La2MoFeSn2 (P-4m2)

This crystal was built from La2MoFeSi2 (P-4m2; itself made from LaMnSi by substitution) by replacing Si by Sn.

Method
VASP relaxed the cell in PBE, with PBE PAW potentials (Fe, Mo_sv, Sn_d, La), a 500 eV cutoff, Gaussian smearing of 0.1 eV. A copy was also relaxed with the machine-learned potential SevenNet-0.

Computing times, on virtual CPUs of a shared server
Method | k-points | One run
PBE (VASP) | 10×10×5 | 3.5 min on 8 CPUs
SevenNet-0 | n/a | under 1 s on 1 CPU
One run is the wall time to compute the 6-atom cell from scratch, at fixed geometry with those k-points, plus any analysis of its bands, orbitals and charges, which differs between methods.

A machine-learned potential finds that this structure, once disturbed, distorts and gains at least 101 meV per atom. The density of states is a broadened average over interpolated bands, and can be 20% or more from the value at the Fermi level itself. The spins were started parallel, and another order may lie lower.

Structure
{"space_group": "P-4m2 (No. 115)", "abc_angstrom": [4.575, 4.575, 7.343], "angles": [90, 90, 90], "sites": [["Sn", "2g", 0.5, 0, 0.2082], ["Fe", "1b", 0.5, 0.5, 0], ["Mo", "1a", 0, 0, 0], ["La", "2g", 0, 0.5, 0.3061]]}

Stability
At 0 K, SevenNet-0 finds it unstable, with imaginary vibration at the zone centre (down to 43i cm⁻¹).

Properties
Property | Method and value
Formation energy (eV/atom) | PBE gives −0.189, SevenNet-0 gives −0.316
Spin moment per atom (μB) | PBE gives 0.35
Volume per atom (Å³) | PBE gives 25.61, SevenNet-0 gives 25.49
Density of states at E_F (states/eV per atom) | PBE gives 1.35

It has no band gap in PBE, and the states at the Fermi level are mainly Fe d and Mo d. PBE in the program GPAW has no result, as it didn't converge within the allowed steps.